Zr4GeSi (P4/mcc)

The starting structure is a calculated one from the Alexandria database (agm003756926).

Method
We optimised the atoms and lattice with plane-wave r2SCAN in our DFT code, keeping the symmetry. We then ran the hybrid HSE06 (our DFT code) on the result. For comparison we relaxed it with PBEsol (our DFT code) and the machine-learned potential PET-OMat-S.

Computing times, on virtual CPUs of a shared AMD EPYC server
Method | k-points | One run
r2SCAN (our DFT code) | 5×5×6 | 65 s on 1 CPU
r2SCAN (VASP) | 5×5×6 | not given
PBEsol (our DFT code) | 5×5×6 | 34 s on 1 CPU
r2SCAN+SOC (our DFT code) | 5×5×6 | 74 s on 2 CPUs
HSE06 (our DFT code) | 5×5×6 | 57 s on 6 CPUs
HISS (our DFT code) | 5×5×6 | 54 s on 6 CPUs
PET-OMat-S | n/a | under 1 s on 1 CPU
One run is the wall time to compute the 12-atom cell from scratch, at fixed geometry with those k-points, plus any analysis of its bands, orbitals and charges, which differs between methods.

HSE06 tends to make a metal's bands too wide and its moments too large, so a GGA is often nearer to measurement. The density of states is a broadened average over interpolated bands, and can be 20% or more from the value at the Fermi level itself.

Properties
Property | Method and value
Formation energy (eV/atom) | r2SCAN gives −0.827, PBEsol gives −0.829, PET-OMat-S gives −0.761
Volume per atom (Å³) | r2SCAN gives 19.72, PBEsol gives 19.15, PET-OMat-S gives 19.81
Bulk modulus (GPa) | PBEsol gives 132, PET-OMat-S gives 121
Density of states within 0.4 eV of E_F (states/eV per atom) | r2SCAN gives 0.50, HSE06 gives 0.36, PBEsol gives 0.58
Shear modulus (GPa) | PBEsol gives 90, PET-OMat-S gives 87
Debye temperature from elasticity (K) | PBEsol gives 450, PET-OMat-S gives 445
Highest phonon at Γ (cm⁻¹) | PBEsol gives 334, PET-OMat-S gives 327

It has no band gap in r2SCAN, and the states at the Fermi level are mainly Zr d. It has none in HSE06 or HISS either.

Stability
At 0 K, PBEsol finds no imaginary vibration at the zone centre.

Structure
Tetragonal, P4/mcc (No. 124), with a = 6.654 Å, c = 5.345 Å
Si 2c (1/2, 1/2, 1/4)
Ge 2a (0, 0, 1/4)
Zr 8m (0.159, 0.346, 0)